Relaxed structures: Hf2ZrC2N

In Hf2ZrC2N, every Zr atom was replaced by Ti or Nb. Each began in the structure of Hf2ZrC2N, and the atoms and the lattice relaxed within its symmetry.

Hf2NbC2N (I4mm), held on the lattice of Hf2ZrC2N, relaxed in PBE (VASP):
{"group": "I4mm", "cell": {"a": 3.275, "c": 13.907}, "sites": [["C", "2a", 0, 0, 0.5], ["C", "2a", 0, 0, 0.8324], ["Hf", "2a", 0, 0, 0.6664], ["Hf", "2a", 0, 0, 0.9969], ["N", "2a", 0, 0, 0.1668], ["Nb", "2a", 0, 0, 0.3374]]}
